Relaxed structures: HfTi3O8

In HfTi3O8, every Ti atom was replaced by Zr or Sn. Each began in the structure of HfTi3O8, and the atoms and the lattice relaxed within its symmetry.

HfZr3O8 (Immm), relaxed in PBE (VASP):
{"group": "Immm", "cell": {"a": 6.914, "b": 6.922, "c": 13.023}, "sites": [["Hf", "4i", 0, 0, 0.3756], ["O", "4g", 0, 0.1941, 0], ["O", "4h", 0, 0.193, 0.5], ["O", "8l", 0, 0.1936, 0.2519], ["O", "8m", 0.1945, 0.5, 0.375], ["O", "8m", 0.1957, 0.5, 0.125], ["Zr", "2b", 0, 0.5, 0.5], ["Zr", "2d", 0, 0.5, 0], ["Zr", "4i", 0, 0, 0.1256], ["Zr", "4j", 0, 0.5, 0.25]]}

HfSn3O8 (Immm), relaxed in PBE (VASP):
{"group": "Immm", "cell": {"a": 6.838, "b": 6.864, "c": 12.945}, "sites": [["Hf", "4j", 0, 0.5, 0.3756], ["O", "4e", 0.1932, 0.5, 0.5], ["O", "4f", 0.1936, 0.5, 0], ["O", "8l", 0, 0.1935, 0.1255], ["O", "8l", 0, 0.1952, 0.3759], ["O", "8m", 0.1939, 0.5, 0.2501], ["Sn", "2a", 0, 0, 0], ["Sn", "2c", 0, 0, 0.5], ["Sn", "4i", 0, 0, 0.2516], ["Sn", "4j", 0, 0.5, 0.1249]]}

HfSn3O8 (Immm), held on the lattice of HfTi3O8, relaxed in PBE (VASP):
{"group": "Immm", "cell": {"a": 6.629, "b": 6.669, "c": 12.144}, "sites": [["Hf", "4i", 0, 0, 0.1252], ["O", "4e", 0.1985, 0, 0], ["O", "4f", 0.1978, 0, 0.5], ["O", "8l", 0, 0.3018, 0.1243], ["O", "8l", 0, 0.302, 0.3745], ["O", "8m", 0.1991, 0, 0.2508], ["Sn", "2b", 0, 0.5, 0.5], ["Sn", "2d", 0, 0.5, 0], ["Sn", "4i", 0, 0, 0.3753], ["Sn", "4j", 0, 0.5, 0.249]]}
